Relaxed structures: Rh8Co

Films of Rh8Co were cut with (100) or (110) faces. Each has the bulk's composition, and bare surfaces. Indices refer to the conventional cell of the ordered crystal (I4/mmm). On the cubic axes of the simpler crystal in which Co and Rh aren't told apart, (100) is of the type {110} and (110) is of the type {100}. The in-plane lattice was held at the bulk's, and all atoms relaxed.

The (100) surface of Rh8Co (I4/mmm), 8.0 Å film, spin-polarized, not the ground state, relaxed in r2SCAN:
18
Lattice="8.0109 0 0 0 3.781 0 0 0 19.6608" pbc="T T F"
Rh 0 0 6.581
Rh 2.735 0 6.614
Rh 5.276 0 6.614
Rh 1.363 1.891 7.798
Rh 6.648 1.891 7.798
Co 4.005 1.891 7.87
Rh 0 0 9.131
Rh 2.689 0 9.148
Rh 5.322 0 9.148
Rh 1.316 1.891 10.513
Rh 4.005 1.891 10.53
Rh 6.695 1.891 10.513
Co 0 0 11.79
Rh 2.643 0 11.863
Rh 5.368 0 11.863
Rh 1.271 1.891 13.047
Rh 6.74 1.891 13.047
Rh 4.005 1.891 13.08

The (100) surface of Rh8Co (I4/mmm), 8.0 Å film, spin-polarized, not the ground state, relaxed in PBEsol:
18
Lattice="7.9561 0 0 0 3.7496 0 0 0 19.6608" pbc="T T F"
Rh 0 0 6.591
Rh 2.716 0 6.64
Rh 5.24 0 6.64
Rh 1.346 1.875 7.811
Rh 6.61 1.875 7.811
Co 3.978 1.875 7.896
Rh 0 0 9.143
Rh 2.665 0 9.156
Rh 5.291 0 9.156
Rh 1.313 1.875 10.504
Rh 3.978 1.875 10.517
Rh 6.643 1.875 10.504
Co 0 0 11.765
Rh 2.632 0 11.85
Rh 5.324 0 11.85
Rh 1.262 1.875 13.02
Rh 6.694 1.875 13.02
Rh 3.978 1.875 13.07

The (110) surface of Rh8Co (I4/mmm), 11.3 Å film, spin-polarized, not the ground state, relaxed in r2SCAN:
18
Lattice="3.781 0 0 -1.8905 5.6646 0 0 0 22.3546" pbc="T T F"
Rh 0 0 6.527
Rh 1.89 1.867 6.523
Rh 0 3.797 6.523
Co 1.891 0 8.297
Rh 0 1.842 8.334
Rh 1.89 3.823 8.334
Rh 0 0 10.216
Rh 1.891 1.88 10.214
Rh 0 3.785 10.214
Rh 1.891 0 12.139
Rh 0 1.88 12.141
Rh 1.89 3.785 12.141
Rh 1.89 1.842 14.021
Rh 0 3.823 14.021
Co 0 0 14.057
Rh 1.891 0 15.828
Rh 0 1.867 15.832
Rh 1.89 3.797 15.832

The (110) surface of Rh8Co (I4/mmm), 11.3 Å film, spin-polarized, not the ground state, relaxed in PBEsol:
18
Lattice="3.7496 0 0 -1.8748 5.6258 0 0 0 22.3546" pbc="T T F"
Rh 0 0 6.587
Rh 1.875 1.848 6.563
Rh 0 3.778 6.563
Co 1.875 0 8.361
Rh 0 1.851 8.352
Rh 1.875 3.775 8.352
Rh 0 0 10.215
Rh 1.875 1.87 10.22
Rh 0 3.756 10.22
Rh 1.875 0 12.14
Rh 0 1.87 12.135
Rh 1.875 3.756 12.135
Co 0 0 13.994
Rh 1.875 1.851 14.002
Rh 0 3.775 14.002
Rh 1.875 0 15.768
Rh 0 1.848 15.792
Rh 1.875 3.778 15.792
